Crystal record: BaFe2Cr2O8 (R-3)

The starting structure is that of BaNi2V2O8 (R-3), with V replaced by Cr, and Ni replaced by Fe.

VASP relaxed the atoms and the lattice in PBE+U, with PBE PAW potentials (O, Cr_pv, Fe_pv, Ba_sv_GW), a 520 eV cutoff, Gaussian smearing of 0.05 eV, U = 3.7 eV on Cr d, U = 5.3 eV on Fe d and 5×5×5 k-points along the computed cell's own vectors. r2SCAN was run once at that geometry, with no U, from the same starting spins. Its potential for Cr has the 3p shell in the core. The spins are collinear and spin–orbit coupling is left out, so no moment has an orbital part. An atom's moment is the part within a sphere round it, so the atoms' moments needn't add up to the cell's. In a test, such moments on V to Ni lay typically 0.2 to 0.4 μB from measured ordered moments. In a test, a search of spin orders like the one below ended with antiparallel spins for three in four known antiferromagnets, and with parallel ones for seven in eight ferromagnets.

Computing times, on virtual CPUs of a shared server
Method | k-points | Work | Runs | Total CPU time
PBE+U (VASP) | 5×5×5 | 1 cell of 26 atoms, relaxed | 10 | 6.7 h
r2SCAN (VASP) | 5×5×5 | 1 cell of 26 atoms, fixed geometry | 1 | 2.6 h
A total includes any relaxation, mostly from another method's geometry, and further runs for band edges, spin states, other properties or references, whose cells and meshes can differ.

The PBE+U formation energy is against the pure elements, each relaxed by the same method but with no U on Cr or Fe. It includes the fitted corrections of Wang et al. (2021) that the Materials Project uses: −0.687 eV for each O, −1.999 eV for each Cr and −2.256 eV for each Fe. In a test on known compounds, such values lay typically 0.05 eV per atom from measured enthalpies, and over 0.18 in one case of ten. It doesn't show whether the crystal is stable against other compounds.

The crystal is trigonal (R-3). Its 26-atom cell in POSCAR format:
BaFe2Cr2O8
1.0
-5.1139 0 0
2.5569 -4.4287 0
2.5569 -1.4762 15.4122
O Cr Fe Ba
16 4 4 2
Direct
0.6761 0.3239 0.0283
0.8239 0.1761 0.4717
0.7356 0.9391 0.1759
0.3795 0.2644 0.1759
0.0609 0.6205 0.1759
0.7644 0.5609 0.3241
0.1205 0.2356 0.3241
0.4391 0.8795 0.3241
0.1761 0.8239 0.5283
0.3239 0.6761 0.9717
0.2356 0.4391 0.6759
0.8795 0.7644 0.6759
0.5609 0.1205 0.6759
0.2644 0.0609 0.8241
0.6205 0.7356 0.8241
0.9391 0.3795 0.8241
0.7124 0.2876 0.1372
0.7876 0.2124 0.3628
0.2124 0.7876 0.6372
0.2876 0.7124 0.8628
0.4148 0.5852 0.2443
0.0852 0.9148 0.2557
0.9148 0.0852 0.7443
0.5852 0.4148 0.7557
0 0 0
0.5 0.5 0.5

Spin moments in μB, in the same order of atoms:
PBE+U: −0.08 −0.08 −0.15 −0.15 −0.15 −0.15 −0.15 −0.15 0.08 0.08 0.15 0.15 0.15 0.15 0.15 0.15 1.86 1.86 −1.86 −1.86 −4.25 −4.25 4.25 4.25 0.00 0.00
r2SCAN: −0.04 −0.04 −0.17 −0.17 −0.17 −0.17 −0.17 −0.17 0.04 0.04 0.17 0.17 0.17 0.17 0.17 0.17 1.65 1.65 −1.65 −1.65 −4.03 −4.03 4.03 4.03 0.00 0.00

Net spin moment of the 26-atom cell: PBE+U gives 0.00 μB, r2SCAN gives 0.00 μB
Formation energy: PBE+U gives −2.084 eV/atom
Volume: PBE+U gives 13.43 Å³ per atom

In PBE+U the state given has antiparallel spins that cancel, and a gap at the computed k-points. Its spins started with sizes of 4 μB on Cr and 5 μB on Fe. The cell was doubled to hold this order. The crystal was first relaxed from a start with parallel spins, and two other patterns of signs were then tried at that geometry. The lower lay 112 meV per atom of Cr or Fe below the first state, so it was relaxed in its turn and is the one given. The first had parallel spins, with a net moment of 28.00 μB for this cell. An order that wasn't tried may lie lower. The relaxation kept the symmetry of the atoms and their starting spins. Any distortions of under 0.02 Å were then averaged out.